Relaxed structures: YAl3In2N6

In YAl3In2N6, one N atom in 24 (site 1 of 6) was replaced by C or O. All runs used one cell of 48 atoms, in which the atoms and the lattice relaxed.

C substituting for N (site 1 of 6) in YAl3In2N6 (P3m1), 1 in 24, relaxed in PBEsol:
{"group": "P3m1", "cell": {"a": 6.244, "c": 15.305}, "sites": [["Al", "1a", 0, 0, 0.3397], ["Al", "1c", "2/3", "1/3", 0.0026], ["Al", "1c", "2/3", "1/3", 0.4911], ["Al", "3d", 0.0018, 0.5009, 0.3404], ["Al", "3d", 0.1668, 0.3335, 0.4913], ["Al", "3d", 0.1691, 0.3383, 0.0041], ["C", "1a", 0, 0, 0.0756], ["In", "1a", 0, 0, 0.8382], ["In", "1b", "1/3", "2/3", 0.6565], ["In", "3d", 0.3333, 0.1667, 0.6565], ["In", "3d", 0.5, 0, 0.8369], ["N", "1a", 0, 0, 0.5627], ["N", "1b", "1/3", "2/3", 0.4162], ["N", "1b", "1/3", "2/3", 0.9306], ["N", "1c", "2/3", "1/3", 0.2704], ["N", "1c", "2/3", "1/3", 0.7454], ["N", "3d", 0.0002, 0.5001, 0.5627], ["N", "3d", 0.0003, 0.5002, 0.0753], ["N", "3d", 0.1666, 0.3332, 0.7466], ["N", "3d", 0.1671, 0.3341, 0.2687], ["N", "3d", 0.3334, 0.1667, 0.4164], ["N", "3d", 0.3355, 0.1677, 0.9295], ["Y", "1b", "1/3", "2/3", 0.1716], ["Y", "3d", 0.335, 0.1675, 0.1715]]}

O substituting for N (site 1 of 6) in YAl3In2N6 (P3m1), 1 in 24, spin-polarized, relaxed in PBEsol:
{"group": "P3m1", "cell": {"a": 6.203, "c": 15.373}, "sites": [["Al", "1a", 0, 0, 0.3404], ["Al", "1c", "2/3", "1/3", 0.0042], ["Al", "1c", "2/3", "1/3", 0.4909], ["Al", "3d", 0.001, 0.5005, 0.3407], ["Al", "3d", 0.1666, 0.3331, 0.491], ["Al", "3d", 0.1724, 0.3448, 0.0003], ["In", "1a", 0, 0, 0.8371], ["In", "1b", "1/3", "2/3", 0.656], ["In", "3d", 0.3329, 0.1664, 0.6558], ["In", "3d", 0.5007, 0.0014, 0.836], ["N", "1a", 0, 0, 0.5631], ["N", "1b", "1/3", "2/3", 0.4172], ["N", "1b", "1/3", "2/3", 0.9286], ["N", "1c", "2/3", "1/3", 0.2688], ["N", "1c", "2/3", "1/3", 0.7474], ["N", "3d", 0.0013, 0.5007, 0.0734], ["N", "3d", 0.1663, 0.3327, 0.2699], ["N", "3d", 0.1667, 0.3333, 0.7469], ["N", "3d", 0.33, 0.165, 0.9319], ["N", "3d", 0.334, 0.167, 0.4171], ["N", "3d", 0.5001, 0.0002, 0.5635], ["O", "1a", 0, 0, 0.0739], ["Y", "1b", "1/3", "2/3", 0.1724], ["Y", "3d", 0.3348, 0.1674, 0.1736]]}
